Relaxed structures: ReSSe

In ReSSe, every Re atom was replaced by Mo, Ta or W. Each began in the structure of ReSSe, and the atoms and the lattice relaxed within its symmetry.

TaSSe (P63mc), held on the lattice of ReSSe, relaxed in PBE+D3(BJ) (VASP):
{"group": "P6_3mc", "cell": {"a": 3.131, "c": 12.625}, "sites": [["S", "2b", "1/3", "2/3", 0.3832], ["Se", "2b", "1/3", "2/3", 0.1114], ["Ta", "2b", "1/3", "2/3", 0.7553]]}
